Relaxed structures: RhPtAl2

The crystal structure of RhPtAl2 was changed from I4/mmm to Pmmm, Cmmm or Fm-3m. The composition was held, and the atoms and the lattice relaxed within each structure's symmetry.

RhPtAl2 (I4/mmm), relaxed in r2SCAN (our DFT code):
{"group": "I4/mmm", "cell": {"a": 4.054, "c": 6.712}, "sites": [["Al", "4d", 0, 0.5, 0.25], ["Pt", "2b", 0, 0, 0.5], ["Rh", "2a", 0, 0, 0]]}

RhPtAl2 (I4/mmm), relaxed in mBEEF (VASP):
{"group": "I4/mmm", "cell": {"a": 4.023, "c": 6.666}, "sites": [["Al", "4d", 0, 0.5, 0.25], ["Pt", "2b", 0, 0, 0.5], ["Rh", "2a", 0, 0, 0]]}

RhPtAl2 (I4/mmm), relaxed in r2SCAN+SOC (our DFT code):
{"group": "I4/mmm", "cell": {"a": 4.05, "c": 6.717}, "sites": [["Al", "4d", 0, 0.5, 0.25], ["Pt", "2b", 0, 0, 0.5], ["Rh", "2a", 0, 0, 0]]}

RhPtAl2 (Pmmm), relaxed in PBEsol (our DFT code):
{"group": "Pmmm", "cell": {"a": 2.904, "b": 3.3, "c": 5.727}, "sites": [["Al", "2t", 0.5, 0.5, 0.2415], ["Pt", "1c", 0, 0, 0.5], ["Rh", "1a", 0, 0, 0]]}

RhPtAl2 (Pmmm), relaxed in mBEEF (VASP):
{"group": "Pmmm", "cell": {"a": 2.915, "b": 3.247, "c": 5.706}, "sites": [["Al", "2t", 0.5, 0.5, 0.2437], ["Pt", "1c", 0, 0, 0.5], ["Rh", "1a", 0, 0, 0]]}

RhPtAl2 (Pmmm), relaxed in r2SCAN+SOC (our DFT code):
{"group": "Pmmm", "cell": {"a": 2.914, "b": 3.297, "c": 5.742}, "sites": [["Al", "2t", 0.5, 0.5, 0.2419], ["Pt", "1c", 0, 0, 0.5], ["Rh", "1a", 0, 0, 0]]}

RhPtAl2 (Cmmm), relaxed in r2SCAN (our DFT code):
{"group": "Cmmm", "cell": {"a": 5.753, "b": 6.51, "c": 2.952}, "sites": [["Al", "4f", 0.25, 0.25, 0.5], ["Pt", "2b", 0, 0.5, 0], ["Rh", "2a", 0, 0, 0]]}

RhPtAl2 (Cmmm), relaxed in PBEsol (our DFT code):
{"group": "Cmmm", "cell": {"a": 5.73, "b": 6.548, "c": 2.93}, "sites": [["Al", "4f", 0.25, 0.25, 0.5], ["Pt", "2b", 0, 0.5, 0], ["Rh", "2a", 0, 0, 0]]}

RhPtAl2 (Cmmm), relaxed in mBEEF (VASP):
{"group": "Cmmm", "cell": {"a": 5.71, "b": 6.476, "c": 2.924}, "sites": [["Al", "4f", 0.25, 0.25, 0.5], ["Pt", "2b", 0, 0.5, 0], ["Rh", "2a", 0, 0, 0]]}

RhPtAl2 (Cmmm), relaxed in r2SCAN+SOC (our DFT code):
{"group": "Cmmm", "cell": {"a": 5.747, "b": 6.544, "c": 2.936}, "sites": [["Al", "4f", 0.25, 0.25, 0.5], ["Pt", "2b", 0, 0.5, 0], ["Rh", "2a", 0, 0, 0]]}

RhPtAl2 (Fm-3m), unstable to distortion according to a learned potential, relaxed in mBEEF (VASP):
{"group": "Fm-3m", "cell": {"a": 6.0}, "sites": [["Al", "8c", 0.25, 0.25, 0.25], ["Pt", "4b", 0, 0, 0.5], ["Rh", "4a", 0, 0, 0]]}

RhPtAl2 (Fm-3m), unstable to distortion according to a learned potential, relaxed in r2SCAN+SOC (our DFT code):
{"group": "Fm-3m", "cell": {"a": 6.042}, "sites": [["Al", "8c", 0.25, 0.25, 0.25], ["Pt", "4b", 0, 0, 0.5], ["Rh", "4a", 0, 0, 0]]}
